Computed properties of MoFeCuZn (P4mm)

MoFeCuZn was built from MoFeCuIn (P4mm; itself made from MnZn by substitution) by replacing In by Zn.

PBEsol: plane-wave DFT (GPAW), gave the structure
PET-OMat-S: machine-learned potential, relaxed for itself

Computing times, on virtual CPUs of a shared server
Method | k-points | One run
PBEsol (GPAW) | 13×13×7 | 3.1 min on 6 CPUs
PET-OMat-S | n/a | under 1 s on 1 CPU
One run is the wall time to compute the 4-atom cell from scratch, at fixed geometry with those k-points, plus any analysis of its bands, orbitals and charges, which differs between methods.

The cell's proportions changed by 48% as it relaxed. The density of states is a broadened average over interpolated bands, and can be 20% or more from the value at the Fermi level itself. The Fermi velocity is from interpolated bands, which at times puts it 10 to 20% too low. Bulk MoFeCuZn was computed with parallel spins. At its relaxed geometry under PBEsol, one antiparallel start ends about 395 meV per magnetic atom higher, and no other order was tried.

Property | PBEsol | PET-OMat-S
Formation energy (eV/atom) | 0.142 | 0.135
Spin moment per atom (μB) | 0.60 | n/a
Volume per atom (Å³) | 12.85 | 13.35
Bulk modulus (GPa) | n/a | 156
Density of states at E_F (states/eV per atom) | 0.61 | n/a
Mean Fermi velocity (10⁵ m/s) | 3.5 | n/a

It has no band gap in PBEsol, and the states at the Fermi level are mainly Fe d and Mo d.

At 0 K, PET-OMat-S finds no imaginary vibration in a supercell of 64 atoms. In PBEsol it is unstable against its elements.

The crystal is tetragonal, P4mm (No. 99), with a = 2.595 Å, c = 7.636 Å. Its sites are Fe 1a (0, 0, 0.506); Cu 1b (1/2, 1/2, 0.735); Mo 1a (0, 0, 0.993); Zn 1b (1/2, 1/2, 0.266).